Relaxed structures from a DFT study of interstitial N in Ga2O3 (C2/m)

They can include metastable forms and reference structures, such as a clean host or a free molecule. Learned potentials proposed many of the starting structures, and made any amorphous part.

A periodic cell (Ga32NO48, charge -3), relaxed in r2SCAN:
81
Lattice="7.5168 1.5199 -5.6385 -6.1282 7.5993 -0.0024 4.7396 7.5993 5.6432" pbc="T T T"
O 3.518 6.846 -5.086
Ga 5.198 2.97 -4.576
Ga 5.217 6.107 -4.607
O 7.163 2.992 -4.367
O 1.043 7.499 -4.346
Ga 2.12 5.967 -4.136
Ga 2.028 9.033 -4.118
O 5.137 1.419 -3.402
O 5.083 4.541 -3.436
O 5.162 7.663 -3.421
O 2.534 3.074 -2.273
O 2.534 6.05 -2.283
O 8.613 7.555 -2.283
O 2.518 9.075 -2.322
O 2.494 12.116 -2.291
Ga -0.705 6.082 -1.762
Ga 5.426 4.528 -1.654
Ga 5.436 10.668 -1.705
Ga 5.458 7.601 -1.646
Ga -0.675 9.076 -1.632
N 6.446 12.164 -1.616
O 0.215 4.54 -1.374
O 6.399 6.049 -1.367
O 0.321 7.558 -1.386
O 6.413 9.119 -1.358
O 0.3 10.612 -1.397
Ga 2.213 7.566 -1.15
Ga 2.153 1.597 -1.129
Ga 2.152 4.566 -1.126
Ga 8.319 6.024 -1.115
Ga 8.344 9.034 -1.074
Ga 2.196 10.587 -1.124
O 4.065 4.559 -0.39
O -1.977 6.234 -0.439
O 4.061 7.579 -0.413
O 10.258 9.011 -0.435
O -2.042 9.191 -0.397
O 4.029 10.593 -0.423
O 4.046 13.647 -0.438
O 1.991 3.082 0.306
O 1.992 6.072 0.291
O 8.138 7.398 0.293
O -4.13 7.807 0.266
O 1.999 9.096 0.289
O 1.973 12.12 0.299
O 8.221 9.848 0.603
O 7.811 12.144 0.736
Ga 3.875 6.086 1.004
Ga -2.238 7.627 0.997
Ga 3.862 9.137 1.005
Ga -2.241 10.653 1.026
Ga 3.796 12.147 1.004
Ga 3.894 15.148 0.989
O -0.343 4.555 1.297
O -0.29 7.671 1.336
O -0.281 10.682 1.29
O 5.796 6.139 1.36
O 5.727 9.171 1.357
Ga 6.825 10.733 1.528
Ga 0.613 3.004 1.573
Ga 0.63 6.094 1.577
Ga 6.818 7.702 1.561
O 5.518 12.142 1.597
Ga 0.714 9.17 1.676
Ga 0.671 12.223 1.669
O 3.498 4.605 2.141
O 3.49 7.604 2.142
O -2.628 9.108 2.142
O 3.334 10.603 2.175
O 3.404 13.692 2.172
O 1.145 15.297 3.347
O 1.226 9.067 3.449
O 1.22 12.231 3.437
Ga 4.03 7.61 3.9
Ga 3.912 10.657 3.921
Ga -2.063 12.149 3.934
O 4.968 9.17 4.169
O -1.08 13.72 4.168
Ga 0.721 10.644 4.512
Ga 0.846 13.796 4.545
O 2.599 10.649 5.263

A periodic cell (Ga32NO48, charge -3), relaxed in r2SCAN:
81
Lattice="7.5168 1.5199 -5.6385 -6.1282 7.5993 -0.0024 4.7396 7.5993 5.6432" pbc="T T T"
O 3.469 6.575 -5.384
Ga 5.176 3.003 -4.588
Ga 5.195 6.076 -4.604
O 3.265 4.537 -4.465
O 7.172 2.956 -4.424
O 1.072 7.498 -4.34
Ga 8.03 4.543 -4.065
Ga 2.119 5.945 -4.109
Ga 2.038 9.042 -4.1
O 4.966 7.632 -3.478
O 5.045 1.45 -3.434
O 5.407 4.538 -3.407
O 2.504 6.077 -2.25
O 8.638 7.554 -2.308
O 2.511 9.087 -2.309
O 2.439 12.133 -2.3
O 2.504 3.039 -2.233
Ga -0.706 6.078 -1.768
Ga 5.399 7.599 -1.708
Ga -0.715 9.085 -1.659
Ga 5.482 10.681 -1.673
Ga 5.466 4.531 -1.604
O 6.402 9.087 -1.453
O 0.208 4.529 -1.405
O 6.391 6.094 -1.359
O 0.296 7.577 -1.409
O 0.291 10.585 -1.339
N 6.433 12.172 -1.293
Ga 8.34 9.055 -1.155
Ga 2.128 1.583 -1.083
Ga 2.147 4.556 -1.121
Ga 8.31 6.049 -1.11
Ga 2.185 7.584 -1.122
Ga 2.195 10.596 -1.133
O -1.988 6.254 -0.455
O 4.065 4.553 -0.384
O 4.057 7.585 -0.416
O 10.252 8.988 -0.441
O -2.06 9.186 -0.383
O 4.022 10.591 -0.441
O 4.038 13.656 -0.446
O 1.961 3.08 0.341
O 2.01 6.067 0.294
O 8.137 7.441 0.289
O -4.114 7.742 0.282
O 1.992 9.087 0.295
O 1.972 12.127 0.285
O 8.184 10.004 0.414
Ga 3.89 6.075 1.006
Ga -2.221 7.638 0.98
Ga 3.875 9.134 0.986
Ga -2.264 10.65 1.05
Ga 3.812 12.155 0.986
Ga 3.905 15.163 0.961
O -0.357 4.616 1.24
O 5.804 6.111 1.341
O -0.3 7.665 1.343
O 5.752 9.172 1.325
O -0.316 10.671 1.351
Ga 6.801 7.678 1.544
O 5.561 12.134 1.517
Ga 0.647 6.105 1.561
Ga 6.84 10.733 1.554
Ga 0.717 9.174 1.687
Ga 0.685 12.191 1.658
O 3.502 7.603 2.128
O 3.368 10.609 2.144
O 3.441 13.698 2.15
O 3.532 4.588 2.177
O -2.586 9.117 2.179
O 1.137 15.314 3.33
O 1.21 9.117 3.445
O 1.251 12.211 3.389
Ga 4.017 7.604 3.894
Ga 3.894 10.648 3.9
Ga -2.032 12.146 3.962
O -1.073 13.729 4.119
O 4.952 9.164 4.165
Ga 0.862 13.793 4.448
Ga 0.713 10.731 4.732
O 2.605 10.638 5.271

A periodic cell (Ga32NO48, charge -1), relaxed in r2SCAN:
81
Lattice="7.5168 1.5199 -5.6385 -6.1282 7.5993 -0.0024 4.7396 7.5993 5.6432" pbc="T T T"
O 3.453 6.104 -5.312
Ga 5.303 3.027 -4.643
Ga 5.312 6.084 -4.646
O 7.22 3.014 -4.323
O 1.079 7.542 -4.332
Ga 2.015 5.96 -4.059
Ga 2.074 9.068 -4.045
O 4.988 1.504 -3.48
O 4.967 4.549 -3.49
O 4.964 7.615 -3.486
O 2.633 3.015 -2.26
O 2.629 6.092 -2.268
O 8.682 7.607 -2.252
O 2.538 9.113 -2.27
O 2.557 12.147 -2.264
Ga 5.415 4.55 -1.721
Ga -0.688 6.044 -1.736
Ga 5.429 7.587 -1.72
Ga -0.689 9.097 -1.713
Ga 5.405 10.617 -1.745
O 6.405 6.066 -1.373
O 0.305 7.572 -1.446
O 6.418 9.108 -1.428
O 0.281 10.632 -1.385
N 6.419 12.168 -1.304
Ga 2.191 4.558 -1.158
Ga 2.215 1.529 -1.109
O 0.227 4.564 -1.088
Ga 8.324 6.077 -1.103
Ga 2.215 7.583 -1.12
Ga 8.327 9.123 -1.08
Ga 2.198 10.638 -1.102
O 4.095 4.556 -0.403
O -2.031 6.101 -0.409
O 4.096 7.605 -0.408
O -2.017 9.117 -0.401
O 10.228 9.114 -0.404
O 4.064 10.603 -0.419
O 4.06 13.713 -0.421
O 6.091 12.162 0.136
O 2.037 3.023 0.299
O 2.041 6.09 0.298
O -4.101 7.6 0.295
O 8.14 7.615 0.307
O 2.013 9.11 0.289
O 8.185 10.607 0.333
O 2.045 12.156 0.292
Ga 3.922 6.087 0.975
Ga -2.201 7.595 0.978
Ga 3.897 9.123 0.993
Ga -2.214 10.647 0.975
Ga 3.998 12.156 1.006
Ga 3.903 15.19 0.994
O 5.831 6.096 1.345
O -0.29 7.601 1.313
O 5.806 9.165 1.324
O -0.308 10.66 1.421
O -0.329 4.554 1.48
Ga 0.694 3.026 1.594
Ga 0.706 6.072 1.601
Ga 6.809 7.645 1.616
Ga 0.704 9.121 1.614
Ga 6.755 10.739 1.591
Ga 0.738 12.187 1.612
O 3.536 4.574 2.13
O 3.564 7.601 2.149
O -2.572 9.116 2.126
O 3.465 10.62 2.156
O 5.603 12.141 2.213
O 3.486 13.691 2.155
O 1.2 9.096 3.378
O 1.211 12.186 3.384
O 1.164 15.207 3.384
Ga 4.036 7.63 3.924
Ga 4.063 10.682 3.897
Ga -2.112 12.199 3.892
O 5.042 9.148 4.193
O -1.097 13.708 4.204
Ga 0.876 10.642 4.518
Ga 0.814 13.681 4.556
O 2.715 10.629 5.23

A periodic cell (Ga32NO48, charge +1), relaxed in r2SCAN:
81
Lattice="7.5168 1.5199 -5.6385 -6.1282 7.5993 -0.0024 4.7396 7.5993 5.6432" pbc="T T T"
O 3.425 6.034 -5.304
Ga 5.328 3 -4.587
Ga 5.311 6.036 -4.601
O 7.22 3.015 -4.263
O 1.112 7.557 -4.266
Ga 8.187 4.542 -3.996
Ga 2.104 9.097 -4.016
Ga 2.162 6.076 -3.92
O 4.935 7.549 -3.459
O 4.959 1.501 -3.427
O 4.949 4.53 -3.424
O 2.561 3.042 -2.212
O 2.627 6.06 -2.166
O 8.629 7.564 -2.218
O 2.544 9.132 -2.232
O 2.605 12.186 -2.235
Ga 5.474 7.578 -1.718
Ga -0.675 9.101 -1.669
Ga 5.423 10.572 -1.682
Ga 5.39 4.529 -1.641
Ga -0.686 6.05 -1.645
O 0.318 4.53 -1.397
O 0.308 7.576 -1.388
O 6.454 9.085 -1.39
O 0.293 10.634 -1.358
O 6.398 6.038 -1.343
O 6.565 11.988 -1.332
Ga 2.2 1.48 -1.094
Ga 2.197 7.629 -1.077
Ga 2.214 10.645 -1.061
Ga 5.637 13.514 -1.105
Ga 2.2 4.541 -1.023
Ga 8.318 6.071 -1.028
Ga 8.356 9.088 -1.042
O -2.025 6.042 -0.357
O 4.109 7.675 -0.435
O -2.041 9.08 -0.393
O 10.245 9.053 -0.361
O 4.099 10.674 -0.367
O 4.086 4.556 -0.254
O 4.057 13.672 -0.241
O 2.026 6.103 0.327
O -4.082 7.568 0.321
O 2.042 9.135 0.335
O 2.013 12.146 0.344
O 2.026 3.018 0.351
O 8.15 7.573 0.355
O 8.22 10.592 0.356
Ga 3.958 6.252 0.849
Ga -2.209 7.536 1.019
Ga 3.94 9.185 1.026
Ga -2.215 10.483 0.993
Ga 3.881 12.169 1.11
Ga 3.905 15.185 1.092
O -0.299 4.553 1.349
O -0.302 7.603 1.343
O 5.851 9.15 1.348
O 5.851 12.197 1.313
O 5.79 6.064 1.397
O -0.327 10.619 1.405
Ga 0.681 6.086 1.636
Ga 6.805 7.603 1.645
Ga 6.861 10.661 1.637
Ga 0.723 9.106 1.659
Ga 0.685 12.146 1.655
O 3.626 7.668 2.145
O -2.58 9.006 2.193
O 3.572 10.653 2.22
O 3.532 13.674 2.253
O 3.338 5.254 2.473
N -2.622 11.639 2.648
O 1.266 9.056 3.41
O 1.189 12.119 3.421
O 1.177 15.167 3.403
Ga 4.033 7.505 3.933
Ga 4.085 10.584 3.982
O 5.037 9.043 4.262
O -1.053 13.599 4.289
Ga 0.935 10.569 4.567
Ga 0.858 13.655 4.568
O 2.752 10.608 5.297

A periodic cell (Ga32NO48, charge +1, atomic moments summing to 1.6 μB), relaxed in r2SCAN:
81
Lattice="7.5168 1.5199 -5.6385 -6.1282 7.5993 -0.0024 4.7396 7.5993 5.6432" pbc="T T T"
O 3.431 6.05 -5.295
Ga 5.337 3.004 -4.592
Ga 5.335 6.037 -4.598
O 7.234 3.008 -4.28
O 1.118 7.545 -4.296
Ga 8.217 4.526 -3.977
Ga 2.103 9.083 -4.014
Ga 2.158 6.059 -3.921
O 4.962 7.55 -3.454
O 4.966 1.498 -3.445
O 4.962 4.53 -3.43
O 2.584 3.035 -2.19
O 2.646 6.06 -2.174
O 8.58 7.592 -2.182
O 2.552 9.129 -2.233
O 2.534 12.157 -2.197
Ga -0.676 6.053 -1.654
Ga 5.479 7.591 -1.707
Ga -0.67 9.094 -1.694
Ga 5.415 10.601 -1.678
Ga 5.399 4.537 -1.65
O 0.322 4.535 -1.374
O 0.314 7.579 -1.417
O 6.432 9.111 -1.369
O 0.275 10.627 -1.352
O 6.386 6.049 -1.325
O 6.529 12.018 -1.261
Ga 5.661 13.585 -1.159
Ga 2.199 1.482 -1.082
Ga 2.199 7.626 -1.084
Ga 2.208 4.548 -1.02
Ga 8.303 6.066 -1.03
Ga 8.333 9.103 -1.02
Ga 2.194 10.639 -1.049
O -2.015 6.041 -0.36
O 4.114 7.671 -0.419
O -2.023 9.056 -0.402
O 10.237 9.062 -0.364
O 4.091 10.669 -0.36
O 4.102 4.547 -0.252
O 4.079 13.662 -0.274
O 2.024 6.139 0.289
O -4.072 7.57 0.325
O 2.05 9.131 0.335
O 2.073 3.017 0.379
O 8.154 7.568 0.37
O 8.214 10.598 0.375
O 2.019 12.155 0.365
Ga 3.967 6.252 0.858
Ga -2.139 10.451 0.934
Ga -2.186 7.523 1.025
Ga 3.941 9.182 1.032
Ga 3.899 12.16 1.098
Ga 3.911 15.179 1.076
O -0.278 7.586 1.343
O -0.271 4.538 1.36
O 5.78 6.059 1.419
O 5.846 9.135 1.376
O -0.292 10.599 1.397
O 5.845 12.172 1.39
Ga 0.713 6.069 1.648
Ga 6.809 7.591 1.656
Ga 0.741 9.087 1.667
Ga 6.861 10.647 1.665
Ga 0.684 12.143 1.666
O 2.99 5.089 2.24
O 3.585 7.647 2.151
O -2.542 9.025 2.18
O 3.558 10.649 2.222
O 3.542 13.67 2.239
N -2.531 11.678 2.609
O 1.241 9.073 3.431
O 1.17 12.124 3.435
O 1.19 15.172 3.415
Ga 4.018 7.562 3.935
Ga 4.074 10.61 3.982
O -1.06 13.659 4.235
O 5.04 9.073 4.254
Ga 0.91 10.583 4.589
Ga 0.861 13.662 4.576
O 2.743 10.616 5.295

A periodic cell (Ga32NO48, charge +3), relaxed in r2SCAN:
81
Lattice="7.5168 1.5199 -5.6385 -6.1282 7.5993 -0.0024 4.7396 7.5993 5.6432" pbc="T T T"
O 3.42 6.099 -5.297
Ga 5.244 3.025 -4.528
Ga 5.245 6.123 -4.537
O 1.106 7.663 -4.251
O 7.132 3.09 -4.224
Ga 2.066 6.119 -4.006
Ga 2.085 9.214 -3.95
O 4.915 1.52 -3.375
O 4.866 4.586 -3.437
O 4.895 7.658 -3.418
N 3.475 11.034 -3.256
O 3.201 11.889 -2.448
O 2.632 3.039 -2.226
O 2.528 6.083 -2.228
O 8.729 7.593 -2.174
O 2.504 9.119 -2.137
Ga 5.495 4.591 -1.731
Ga -0.687 6.034 -1.655
Ga 5.429 7.623 -1.666
Ga -0.673 9.107 -1.636
O 6.483 6.11 -1.434
O 6.47 9.125 -1.369
O 0.315 10.655 -1.383
Ga 5.547 10.67 -1.408
O 6.454 12.222 -1.371
O 0.261 4.447 -1.275
O 0.276 7.567 -1.324
Ga 2.259 1.538 -1.068
Ga 2.275 4.574 -1.118
Ga 2.189 7.544 -1.03
Ga 8.395 9.155 -1.041
Ga 8.28 6.261 -0.865
Ga 2.103 10.475 -0.819
O 4.155 4.62 -0.416
O -2.04 6.077 -0.366
O 4.065 13.666 -0.391
O -1.956 3.07 -0.318
O 4.106 7.606 -0.344
O -1.983 9.149 -0.262
O 10.225 9.123 -0.308
O 4.056 10.619 -0.346
O 2.011 12.17 0.222
O 2.077 3.065 0.265
O 8.164 10.674 0.345
O 2.044 6.059 0.363
O -4.078 7.649 0.367
O 8.173 7.658 0.43
O 2.014 9.034 0.425
Ga 0.244 3.065 0.564
Ga -2.172 7.522 0.941
Ga -2.074 10.791 0.872
Ga 3.941 12.201 0.986
Ga 3.948 6.123 1.061
Ga 3.942 9.082 1.053
Ga 3.953 15.238 1.108
O -0.356 4.554 1.43
O 5.873 6.089 1.353
O 5.827 9.164 1.397
O -0.254 10.627 1.394
O 5.825 12.171 1.371
O -0.332 7.578 1.473
Ga 0.714 6.027 1.691
Ga 6.803 7.635 1.706
Ga 0.691 9.08 1.74
Ga 6.853 10.671 1.674
Ga 0.733 12.17 1.67
O 3.449 10.667 2.074
O 3.621 4.558 2.154
O 3.591 13.663 2.203
O 3.617 7.623 2.258
O -2.67 9.212 2.363
O 1.239 12.169 3.433
O 1.245 9.161 3.476
O 1.166 15.224 3.464
Ga 3.861 10.652 3.796
Ga -2.099 12.204 3.942
Ga 4.062 7.646 4.048
O -1.088 13.704 4.268
O 4.994 9.255 4.375
Ga 0.833 10.682 4.628
Ga 0.807 13.687 4.593

A periodic cell (Ga32NO48, charge -2, atomic moments summing to 0.8 μB), relaxed in r2SCAN:
81
Lattice="7.5168 1.5199 -5.6385 -6.1282 7.5993 -0.0024 4.7396 7.5993 5.6432" pbc="T T T"
O 3.439 6.107 -5.31
Ga 5.304 6.086 -4.653
Ga 5.292 3.034 -4.644
O 7.22 3.014 -4.342
O 1.072 7.54 -4.318
Ga 1.978 5.935 -4.045
Ga 2.072 9.067 -4.05
O 4.985 1.505 -3.483
O 4.964 4.552 -3.485
O 4.964 7.618 -3.488
O 2.623 3.02 -2.271
O 2.656 6.097 -2.267
O 8.668 7.612 -2.253
O 2.527 9.105 -2.273
O 2.553 12.144 -2.27
Ga -0.661 5.996 -1.766
Ga 5.414 4.544 -1.711
Ga 5.437 7.592 -1.722
Ga -0.685 9.079 -1.713
Ga 5.44 10.664 -1.721
O 0.305 7.547 -1.45
O 0.295 10.621 -1.451
O 6.402 6.064 -1.356
O 6.418 9.115 -1.424
Ga 2.17 4.558 -1.165
Ga 2.213 1.533 -1.109
Ga 8.333 6.073 -1.108
Ga 2.218 7.581 -1.119
Ga 8.326 9.131 -1.083
Ga 2.202 10.637 -1.1
O 0.194 4.541 -0.948
O 4.086 4.552 -0.404
O -2.021 6.105 -0.415
O 4.103 7.598 -0.407
O -2.02 9.115 -0.413
O 10.231 9.109 -0.403
O 4.061 10.588 -0.436
O 4.067 13.725 -0.436
O 2.04 3.017 0.304
O 2.037 6.095 0.298
O -4.106 7.596 0.289
O 8.135 7.621 0.3
O 2.014 9.1 0.291
O 8.173 10.606 0.336
O 6.023 12.144 0.332
O 2.066 12.159 0.286
Ga 3.927 6.071 0.979
Ga -2.203 7.6 0.974
Ga 3.896 9.12 0.987
Ga -2.21 10.647 1.015
Ga 4.047 12.167 1.021
Ga 3.899 15.195 0.984
O -0.291 7.612 1.32
O 5.802 9.176 1.331
O -0.262 10.668 1.266
O 5.842 6.093 1.359
O -0.348 4.559 1.543
Ga 0.685 3.031 1.589
Ga 0.698 6.075 1.598
Ga 6.809 7.654 1.612
Ga 0.705 9.134 1.635
Ga 6.7 10.787 1.597
Ga 0.762 12.185 1.62
O 3.514 4.59 2.135
O 3.582 7.593 2.144
O -2.595 9.096 2.123
O 3.471 10.618 2.146
O 3.447 13.713 2.142
O 5.517 12.202 2.454
O 1.266 9.08 3.376
O 1.275 12.197 3.38
O 1.155 15.216 3.382
Ga 4.039 7.619 3.922
N -0.982 10.643 3.879
Ga 4.054 10.691 3.899
Ga -2.064 12.152 3.919
O 5.035 9.149 4.189
O -1.088 13.702 4.216
Ga 0.822 10.639 4.543
Ga 0.828 13.676 4.549
O 2.696 10.629 5.233

A periodic cell (Ga32NO48, atomic moments summing to 0.8 μB), relaxed in r2SCAN:
81
Lattice="7.5168 1.5199 -5.6385 -6.1282 7.5993 -0.0024 4.7396 7.5993 5.6432" pbc="T T T"
O 3.462 6.046 -5.283
Ga 5.349 3 -4.596
Ga 5.351 6.04 -4.596
O 7.24 3.006 -4.283
O 1.112 7.558 -4.267
Ga 8.221 4.528 -3.978
Ga 2.142 6.06 -3.962
Ga 2.107 9.084 -4.01
O 4.973 1.496 -3.442
O 4.986 4.528 -3.433
O 4.982 7.549 -3.449
O 2.59 3.024 -2.196
O 2.625 6.062 -2.206
O 8.528 7.587 -2.169
O 2.552 9.128 -2.23
O 2.513 12.149 -2.195
Ga -0.673 6.047 -1.652
Ga 5.488 7.584 -1.697
Ga -0.699 9.095 -1.675
Ga 5.433 10.605 -1.672
Ga 5.394 4.534 -1.646
O 0.315 4.521 -1.385
O 0.299 7.585 -1.411
O 0.27 10.621 -1.36
Ga 5.564 13.544 -1.352
O 6.387 6.039 -1.314
O 6.429 9.106 -1.339
O 6.537 12.009 -1.206
Ga 2.191 1.483 -1.061
Ga 2.195 7.617 -1.095
Ga 2.205 4.548 -1.039
Ga 8.31 6.062 -1.021
Ga 8.334 9.103 -1.016
Ga 2.186 10.634 -1.045
O -2.012 6.043 -0.359
O 4.109 7.658 -0.423
O -2.035 9.079 -0.369
O 10.24 9.053 -0.375
O 4.091 10.67 -0.364
O 4.082 4.558 -0.287
O 4.078 13.662 -0.271
O 2.031 3.004 0.343
O 1.997 6.137 0.255
O -4.068 7.558 0.336
O 2.047 9.135 0.323
O 8.158 7.572 0.382
O 8.229 10.593 0.383
O 2.019 12.153 0.367
Ga 3.942 6.235 0.878
Ga -2.172 7.531 1.031
Ga 3.95 9.193 1.013
Ga -2.183 10.513 1.006
Ga 3.905 12.169 1.092
Ga 3.922 15.175 1.068
O -0.258 4.543 1.357
O 5.792 6.071 1.413
O -0.263 7.579 1.352
O 5.857 9.138 1.376
O -0.277 10.595 1.388
O 5.84 12.16 1.416
Ga 0.75 6.065 1.655
Ga 6.816 7.593 1.669
Ga 0.746 9.089 1.664
Ga 6.869 10.647 1.662
Ga 0.676 12.144 1.664
O 3.583 7.712 2.136
O -2.545 8.998 2.201
O 3.56 10.656 2.215
O 3.544 13.671 2.242
O 3.157 5.306 2.343
N -2.551 11.653 2.535
O 1.233 9.072 3.434
O 1.173 12.123 3.433
O 1.188 15.17 3.431
Ga 4.018 7.509 3.906
Ga 4.083 10.582 3.972
O 5.036 9.04 4.246
O -1.064 13.622 4.282
Ga 0.906 10.588 4.591
Ga 0.846 13.649 4.587
O 2.752 10.608 5.288

A periodic cell (Ga32NO48, charge +2, atomic moments summing to 0.8 μB), relaxed in r2SCAN:
81
Lattice="7.5168 1.5199 -5.6385 -6.1282 7.5993 -0.0024 4.7396 7.5993 5.6432" pbc="T T T"
O 3.422 6.135 -5.26
Ga 1.584 9.15 -5.187
Ga 5.321 6.098 -4.568
Ga 5.248 3.097 -4.498
O 7.154 3.042 -4.24
O 1.067 7.659 -4.19
Ga 8.225 4.514 -3.932
Ga 2.104 6.129 -3.937
O 4.909 1.537 -3.392
O 4.901 4.611 -3.38
O 4.974 7.641 -3.399
N 2.748 8.492 -2.693
O 2.728 9.668 -2.656
O 2.535 2.984 -2.201
O 8.779 7.658 -2.154
O 2.508 5.968 -2.149
O 2.562 12.21 -2.144
Ga 5.44 4.583 -1.631
Ga -0.665 6.04 -1.603
Ga 5.483 7.605 -1.637
Ga -0.662 9.12 -1.645
Ga 5.468 10.678 -1.638
Ga 5.441 13.716 -1.582
O 0.336 7.588 -1.375
O 0.338 10.654 -1.404
O 0.272 4.483 -1.325
O 6.454 6.092 -1.303
O 6.436 9.143 -1.325
O 6.452 12.193 -1.339
Ga 2.296 1.48 -1.078
Ga 2.178 4.453 -1.016
Ga 8.375 6.142 -1.012
Ga 8.325 9.154 -0.991
Ga 2.158 7.389 -0.894
Ga 2.145 10.837 -0.855
O 4.069 7.598 -0.412
O 4.074 10.646 -0.374
O 4.103 4.523 -0.324
O -1.995 6.09 -0.302
O -1.985 9.112 -0.329
O 10.329 9.125 -0.289
O 4.103 13.689 -0.283
O 2.026 9.133 0.22
O -4.083 7.609 0.253
O 2.045 2.981 0.386
O 2.027 5.973 0.405
O 8.18 7.636 0.378
O 8.162 10.637 0.379
O 2.047 12.226 0.457
Ga 3.939 6.008 1.02
Ga 3.937 9.143 0.958
Ga -2.168 7.617 1.054
Ga -2.177 10.627 1.087
Ga 3.954 12.175 1.13
Ga 3.874 15.178 1.158
O 5.805 6.105 1.427
O -0.241 7.594 1.396
O 5.805 9.117 1.396
O -0.247 10.63 1.375
O 5.848 12.187 1.391
O -0.296 4.539 1.461
Ga 0.701 6.054 1.732
Ga 6.827 7.616 1.662
Ga 0.756 9.113 1.674
Ga 6.802 10.646 1.671
Ga 0.664 12.181 1.721
O 3.432 7.6 2.032
O -2.506 9.114 2.228
O 3.58 10.596 2.219
O 3.624 4.56 2.267
O 3.565 13.665 2.283
O 1.237 15.18 3.4
O 1.25 9.12 3.458
O 1.164 12.178 3.474
Ga 3.804 7.585 3.753
Ga 4.015 10.569 4.019
O 4.965 8.967 4.356
O -1.16 13.817 4.376
Ga 0.83 10.661 4.63
Ga 0.891 13.695 4.587
O 2.683 10.655 5.328

A periodic cell (Ga32NO48, charge -3), relaxed in r2SCAN:
81
Lattice="7.5168 1.5199 -5.6385 -6.1282 7.5993 -0.0024 4.7396 7.5993 5.6432" pbc="T T T"
O 3.467 6.053 -5.265
Ga 5.407 3.057 -4.628
Ga 5.457 6.011 -4.597
O 7.335 3.068 -4.254
O 1.101 7.617 -4.313
Ga 2.089 6.092 -4.025
Ga 2.114 9.116 -3.96
Ga 8.525 4.491 -3.718
O 4.969 1.531 -3.523
O 5.057 7.544 -3.484
O 5.07 4.541 -3.432
N 4.073 11.945 -2.773
O 2.607 3.014 -2.291
O 2.578 6.124 -2.271
O 8.623 7.609 -2.175
O 2.572 9.142 -2.177
O 7.808 4.582 -1.956
Ga 5.218 10.754 -1.8
Ga 5.153 13.52 -1.838
Ga 5.705 4.58 -1.684
Ga -0.653 6.018 -1.7
Ga 5.375 7.753 -1.695
Ga -0.798 9.046 -1.739
O 0.297 7.573 -1.562
O 0.382 4.535 -1.416
O 6.326 9.248 -1.258
O 0.168 10.47 -1.254
O 6.388 12.188 -1.336
O 6.289 6.287 -1.176
Ga 2.365 4.553 -1.114
Ga 8.265 9.177 -1.068
Ga 2.226 1.525 -1.037
Ga 2.135 7.617 -1.029
Ga 8.189 6.146 -0.93
Ga 2.068 10.601 -0.918
O 4.205 4.656 -0.492
O -2.002 5.96 -0.411
O 4.035 7.728 -0.387
O -2.067 8.956 -0.441
O 10.222 9.148 -0.41
O 3.98 13.711 -0.353
O 3.974 10.649 -0.26
O 2.112 3.038 0.23
O 2.106 6.077 0.225
O -4.05 7.528 0.398
O 8.147 7.697 0.382
O 1.894 9.133 0.417
O 8.188 10.676 0.351
O 1.988 12.206 0.493
Ga 4.052 6.195 0.828
Ga -2.052 7.45 0.894
Ga 3.94 15.213 0.98
O -0.094 7.354 1.054
Ga 3.803 9.188 1.092
Ga 3.87 12.167 1.063
Ga -2.312 10.679 1.269
O -0.115 4.437 1.377
O 5.878 6.182 1.436
O 5.778 9.165 1.426
O -0.376 10.774 1.364
O 5.796 12.189 1.369
Ga 0.893 5.955 1.634
Ga 6.805 10.67 1.602
Ga 6.835 7.695 1.702
Ga 0.321 9.061 1.675
Ga 0.644 12.216 1.744
O 3.612 4.919 2.045
O -1.69 8.833 2.074
O 3.549 7.654 2.169
O 3.559 13.711 2.19
O 3.553 10.683 2.289
O 1.082 9.126 3.382
O 1.186 12.154 3.48
O 1.151 15.163 3.47
Ga 4.054 7.512 3.919
Ga 4.124 10.606 4.026
O 5.06 9.046 4.27
O -1.173 13.558 4.26
Ga 0.753 10.633 4.583
Ga 0.73 13.632 4.628
O 2.736 10.61 5.272

A periodic cell (Ga32NO48, charge -3), relaxed in r2SCAN:
81
Lattice="7.5168 1.5199 -5.6385 -6.1282 7.5993 -0.0024 4.7396 7.5993 5.6432" pbc="T T T"
O 3.424 6.057 -5.267
Ga 5.318 6.056 -4.572
Ga 5.213 3.029 -4.521
O 1.064 7.636 -4.267
Ga 1.995 9.271 -4.167
Ga 2.08 6.116 -3.975
O 6.862 3.022 -3.626
O 4.774 1.453 -3.388
O 4.805 4.603 -3.379
O 5.079 7.547 -3.385
O 2.569 9.121 -2.284
O 2.555 12.116 -2.301
O 2.59 3.038 -2.185
O 2.551 6.103 -2.206
O 8.685 7.561 -2.223
Ga 5.484 4.523 -1.673
Ga -0.645 6.038 -1.672
Ga -0.723 9.11 -1.659
Ga 5.467 7.585 -1.598
Ga 5.438 10.652 -1.619
O 6.477 9.127 -1.514
O 0.353 4.525 -1.383
O 6.463 6.052 -1.373
O 0.31 7.601 -1.393
O 6.439 12.178 -1.328
Ga 8.371 6.021 -1.115
Ga 2.253 7.646 -1.062
Ga 8.361 9.094 -1.058
O 0.255 10.597 -1.149
Ga 2.226 10.616 -1.12
Ga 2.174 1.54 -0.987
Ga 2.272 4.58 -1.01
O -1.961 6.008 -0.367
O 4.114 13.682 -0.368
O 4.172 4.612 -0.344
O 4.113 7.574 -0.343
O -2.052 9.108 -0.32
O 10.205 9.134 -0.326
O 4.09 10.678 -0.345
N 0.455 1.493 -0.17
O 2.04 6.091 0.334
O 8.178 7.576 0.332
O 2.025 12.198 0.307
O 2.096 9.111 0.367
O 8.144 10.652 0.368
O 2.187 3.273 0.468
O -3.935 7.337 0.502
O 5.953 9.121 0.999
Ga 3.893 12.156 1.05
Ga 3.905 15.205 1.042
Ga 3.935 6.105 1.076
Ga -2.161 7.575 1.12
Ga -2.156 10.664 1.088
O -0.291 4.48 1.356
O 5.871 6.113 1.404
O -0.241 7.575 1.35
Ga 3.951 9.137 1.351
O 5.819 12.165 1.421
Ga 0.614 2.842 1.458
O -0.255 10.634 1.466
Ga 0.717 6.005 1.638
Ga 6.855 7.649 1.674
Ga 0.757 9.101 1.659
Ga 6.797 10.617 1.692
Ga 0.743 12.177 1.664
O -2.508 9.127 2.232
O 3.34 10.804 2.25
O 3.572 13.693 2.208
O 3.684 4.59 2.251
O 3.428 7.48 2.274
O 4.924 9.189 3.105
O 1.183 9.115 3.448
O 1.137 12.19 3.46
O 1.168 15.225 3.463
Ga -2.025 12.227 4.015
Ga 4.198 7.783 4.116
Ga 4.144 10.535 4.091
O -1.05 13.749 4.315
Ga 0.839 10.644 4.595
Ga 0.863 13.693 4.649
O 2.689 10.625 5.316
